Relaxed structures: SiSe2

In SiSe2, one Se atom in 24 was replaced by Sn or Te. All runs used one cell of 36 atoms, in which the atoms and the lattice relaxed.

SiSe2 (C2/m), relaxed in HSE06+D3 (VASP):
{"group": "C2/m", "cell": {"a": 12.003, "b": 5.856, "c": 5.903, "beta": 119.43}, "sites": [["Se", "4i", 0.1165, 0.5, 0.3272], ["Se", "4i", 0.1167, 0, 0.906], ["Si", "4g", 0, 0.25, 0]]}

SiSe2 (started in C2/m), relaxed in rVV10 (our DFT code) (doubtful: it relaxed to a cell whose proportions differ from the given one's by over 8%):
{"group": "Ibam", "cell": {"a": 5.932, "b": 9.591, "c": 5.937}, "sites": [["Se", "8j", 0.2212, 0.1259, 0.5], ["Si", "4a", 0, 0, 0.25]]}

SiSe2 (started in C2/m), relaxed in r2SCAN+D3(BJ) (our DFT code) (doubtful: it relaxed to a cell whose proportions differ from the given one's by over 8%):
{"group": "Ibam", "cell": {"a": 5.94, "b": 9.697, "c": 5.84}, "sites": [["Se", "8j", 0.2154, 0.1234, 0.5], ["Si", "4a", 0, 0, 0.25]]}

Sn substituting for Se in SiSe2 (C2/m), 1 in 24, relaxed in HSE06+D3 (VASP):
36
Lattice="2.8794 5.5838 -8.8212 2.8794 5.5838 8.8212 5.3724 -10.9216 0" pbc="T T T"
Si 5.619 -0.014 -7.358
Si 3.2 5.501 -7.391
Se 7.398 -6.688 -5.881
Se 6.751 -1.341 -5.881
Se 4.584 1.364 -5.881
Si 5.619 -0.014 -4.404
Si 3.2 5.501 -4.37
Se 7.073 -4.285 -3.01
Se 4.251 -1.179 -2.995
Se 6.833 1.139 -2.867
Se 1.144 1.441 -2.868
Se 4.191 4.207 -2.724
Si 5.421 0.036 -1.474
Si 2.914 5.564 -1.438
Se 1.311 -1.377 -0.216
Se 3.953 -4.445 -0.073
Se 4.25 1.491 -0.141
Se 4.023 7.025 -0.073
Se 7.132 -6.539 0.134
Se 6.409 -1.234 0.147
Se 9.953 1.299 0.07
Se 7.13 4.405 0.054
Si 5.271 0.237 1.433
Si 8.309 -5.136 1.477
Se 7.022 -3.952 2.94
Se 3.779 -0.748 2.94
Se 6.574 1.329 2.94
Sn 1.909 1.456 2.94
Se 4.303 4.719 2.94
Si 8.309 -5.136 4.404
Si 5.271 0.237 4.447
Se 7.132 -6.539 5.747
Se 6.409 -1.234 5.734
Se 4.25 1.491 6.022
Si 2.914 5.564 7.319
Si 5.421 0.036 7.354

Sn substituting for Se in SiSe2 (C2/m), 1 in 24, relaxed in rVV10 (our DFT code):
36
Lattice="2.8362 5.2375 -8.9362 2.8362 5.2375 8.9362 5.322 -10.2599 0" pbc="T T T"
Si 5.611 -0.076 -7.464
Si 3.05 5.182 -7.475
Se 7.136 -6.373 -5.957
Se 6.78 -1.439 -5.957
Se 4.547 1.315 -5.957
Si 5.611 -0.076 -4.451
Si 3.05 5.182 -4.44
Se 6.862 -3.936 -3.009
Se 4.17 -1.237 -3.036
Se 6.819 1.14 -2.899
Se 1.195 1.451 -2.882
Se 4.135 3.858 -2.792
Si 5.385 -0.004 -1.492
Si 2.835 5.221 -1.462
Se 1.299 -1.379 -0.187
Se 3.983 -4.097 -0.079
Se 4.165 1.465 -0.145
Se 4.031 6.689 -0.096
Se 9.698 1.301 0.03
Se 7.006 4.001 0.057
Se 6.982 -6.232 0.161
Se 6.454 -1.263 0.15
Si 8.207 -4.786 1.492
Si 5.26 0.217 1.452
Se 6.859 -3.596 2.979
Se 3.726 -0.779 2.979
Se 6.612 1.322 2.979
Sn 1.827 1.527 2.979
Se 4.319 4.439 2.979
Si 8.207 -4.786 4.466
Si 5.26 0.217 4.506
Se 6.982 -6.232 5.796
Se 6.454 -1.263 5.807
Se 4.165 1.465 6.102
Si 5.385 -0.004 7.449
Si 2.835 5.221 7.419

Sn substituting for Se in SiSe2 (C2/m), 1 in 24, relaxed in r2SCAN+D3(BJ) (our DFT code):
36
Lattice="2.8173 5.3485 -8.7882 2.8173 5.3485 8.7882 5.2733 -10.4701 0" pbc="T T T"
Si 3.066 5.292 -7.358
Si 5.537 -0.052 -7.335
Se 7.131 -6.444 -5.859
Se 6.686 -1.386 -5.859
Se 4.5 1.329 -5.859
Si 5.537 -0.052 -4.383
Si 3.066 5.292 -4.36
Se 6.86 -4.038 -2.969
Se 4.144 -1.213 -2.986
Se 6.735 1.133 -2.854
Se 1.174 1.441 -2.847
Se 4.109 3.987 -2.742
Si 5.325 0.009 -1.469
Si 2.839 5.338 -1.434
Se 1.292 -1.361 -0.188
Se 3.918 -4.216 -0.076
Se 4.136 1.457 -0.14
Se 3.992 6.789 -0.083
Se 9.677 1.31 0.04
Se 6.958 -6.317 0.144
Se 6.353 -1.25 0.143
Se 6.962 4.136 0.057
Si 5.192 0.213 1.426
Si 8.15 -4.901 1.469
Se 6.837 -3.722 2.929
Se 3.687 -0.774 2.929
Se 6.506 1.31 2.929
Sn 1.845 1.476 2.929
Se 4.268 4.524 2.929
Si 8.15 -4.901 4.39
Si 5.192 0.213 4.432
Se 6.958 -6.317 5.715
Se 6.353 -1.25 5.716
Se 4.136 1.457 5.998
Si 5.325 0.009 7.327
Si 2.839 5.338 7.293

Te substituting for Se in SiSe2 (C2/m), 1 in 24, relaxed in HSE06+D3 (VASP):
36
Lattice="2.967 5.2445 -8.8154 2.967 5.2445 8.8154 5.9327 -10.4867 0" pbc="T T T"
Si 2.986 5.26 -7.393
Si 5.915 0.004 -7.345
Se 7.703 -6.417 -5.877
Se 7.158 -1.212 -5.877
Se 4.685 1.233 -5.877
Si 5.915 0.004 -4.409
Si 2.986 5.26 -4.361
Se 7.618 -4.057 -2.9
Se 4.67 -1.22 -2.946
Se 7.154 1.213 -2.931
Se 4.176 3.987 -2.89
Si 5.915 -0.016 -1.47
Si 8.876 -5.259 -1.44
Se 4.187 -4.031 -0.008
Se 1.209 -1.257 -0.048
Se 7.168 -1.24 -0.016
Se 4.678 1.187 0.016
Se 10.585 1.187 -0.038
Se 7.637 4.025 0.008
Se 4.203 6.48 -0.017
Se 7.654 -6.456 0.061
Si 5.935 -0.036 1.47
Si 2.988 5.282 1.479
Se 7.676 -3.985 2.938
Se 4.721 -1.28 2.938
Se 7.17 1.188 2.938
Te 1.439 1.393 2.938
Se 4.28 4.108 2.938
Si 5.935 -0.036 4.407
Si 2.988 5.282 4.398
Se 7.654 -6.456 5.816
Se 7.168 -1.24 5.893
Se 4.678 1.187 5.861
Se 4.203 6.48 5.894
Si 8.876 -5.259 7.317
Si 5.915 -0.016 7.347

Te substituting for Se in SiSe2 (C2/m), 1 in 24, relaxed in rVV10 (our DFT code) (doubtful: it relaxed to a cell whose proportions differ from the given one's by over 8%):
36
Lattice="2.9859 4.8171 -8.9373 2.9859 4.8171 8.9373 5.9455 -9.618 0" pbc="T T T"
Si 2.988 4.808 -7.493
Si 5.946 0.01 -7.447
Se 7.253 -1.2 -5.958
Se 4.655 1.238 -5.958
Si 5.946 0.01 -4.469
Si 2.988 4.808 -4.423
Se 10.604 -1.182 -3.051
Se 4.626 -1.2 -2.988
Se 7.253 1.206 -2.97
Se 7.581 -3.631 -2.946
Se 1.305 1.23 -2.948
Se 4.254 3.556 -2.925
Si 8.903 -4.821 -1.462
Si 5.937 -0.005 -1.489
Se 1.269 -1.261 -0.054
Se 4.267 -3.611 -0.009
Se 7.257 -1.219 -0.015
Se 4.635 1.192 0.017
Se 10.567 1.187 -0.033
Se 7.612 3.618 0.009
Se 4.291 6.047 -0.032
Se 7.618 -5.999 0.072
Si 5.961 -0.02 1.49
Si 3.017 4.869 1.498
Se 7.646 -3.545 2.979
Se 4.685 -1.259 2.979
Se 10.625 -1.167 2.979
Se 7.263 1.197 2.979
Te 1.514 1.332 2.979
Se 4.391 3.725 2.979
Si 5.961 -0.02 4.468
Si 3.017 4.869 4.46
Se 4.635 1.192 5.942
Se 7.257 -1.219 5.973
Si 8.903 -4.821 7.42
Si 5.937 -0.005 7.448

Te substituting for Se in SiSe2 (C2/m), 1 in 24, relaxed in r2SCAN+D3(BJ) (our DFT code) (doubtful: it relaxed to a cell whose proportions differ from the given one's by over 8%):
36
Lattice="2.9896 4.8717 -8.7929 2.9896 4.8717 8.7929 5.9561 -9.729 0" pbc="T T T"
Si 3.001 4.865 -7.373
Si 5.951 0.01 -7.327
Se 7.697 -6.028 -5.862
Se 7.225 -1.189 -5.862
Se 4.691 1.224 -5.862
Si 5.951 0.01 -4.397
Si 3.001 4.865 -4.351
Se 7.632 -3.696 -2.901
Se 4.666 -1.189 -2.939
Se 1.272 1.222 -2.905
Se 7.226 1.196 -2.922
Se 4.23 3.624 -2.875
Si 5.945 -0.006 -1.465
Si 8.921 -4.873 -1.438
Se 1.24 -1.247 -0.055
Se 4.236 -3.676 -0.009
Se 7.233 -1.21 -0.016
Se 4.676 1.177 0.018
Se 10.622 1.176 -0.03
Se 7.656 3.683 0.008
Se 4.261 6.094 -0.026
Se 7.665 -6.042 0.065
Si 8.972 -4.809 1.474
Si 5.968 -0.026 1.467
Se 7.69 -3.614 2.931
Se 4.722 -1.252 2.931
Se 7.239 1.178 2.931
Te 1.487 1.324 2.931
Se 4.355 3.784 2.931
Si 8.972 -4.809 4.388
Si 5.968 -0.026 4.395
Se 7.665 -6.042 5.797
Se 4.676 1.177 5.844
Se 7.233 -1.21 5.878
Si 8.921 -4.873 7.3
Si 5.945 -0.006 7.327
